Relaxed structures: TaNbC

Films of TaNbC with (11-20) faces were cut to different thicknesses. Each has the bulk's composition, and bare surfaces. The in-plane lattice was held at the bulk's, and all atoms relaxed.

The (11-20) surface of TaNbC (P3m1), 4.7 Å film, relaxed in PBEsol (GPAW):
9
Lattice="4.9331 0 0 0 5.3724 0 0 0 16.1017" pbc="T T F"
Ta 3.777 0.973 6.639
C 4.929 2.689 6.565
Nb 1.144 4.399 6.591
Nb 1.314 1.763 8.051
Ta 3.625 3.619 8.051
C 0.027 5.357 8.051
Ta 3.777 0.973 9.463
C 4.929 2.689 9.536
Nb 1.144 4.399 9.511

The (11-20) surface of TaNbC (P3m1), 6.2 Å film, relaxed in PBEsol (GPAW):
12
Lattice="4.9331 0 0 0 5.3724 0 0 0 17.6526" pbc="T T F"
Ta 3.754 0.972 6.617
C 4.932 2.68 6.557
Nb 1.156 4.398 6.57
Nb 1.262 1.765 8.032
Ta 3.685 3.612 8.027
C 0.011 0.003 8.067
Ta 3.685 0.926 9.625
C 0.011 2.689 9.585
Nb 1.262 4.451 9.62
Ta 3.754 3.658 11.036
Nb 1.156 1.712 11.083
C 4.932 5.367 11.095

The (11-20) surface of TaNbC (P3m1), 7.8 Å film, relaxed in PBEsol (GPAW):
15
Lattice="4.9331 0 0 0 5.3724 0 0 0 19.2034" pbc="T T F"
Ta 3.763 0.955 6.611
C 4.926 2.683 6.57
Nb 1.146 4.416 6.568
Nb 1.285 1.768 8.016
Ta 3.658 3.608 8.02
C 0.011 5.368 8.051
Ta 3.741 0.909 9.602
C 0.003 2.692 9.602
Nb 1.21 4.468 9.602
Nb 1.285 1.768 11.188
Ta 3.658 3.608 11.183
C 0.011 5.368 11.153
Ta 3.763 0.955 12.592
C 4.926 2.683 12.634
Nb 1.146 4.416 12.635
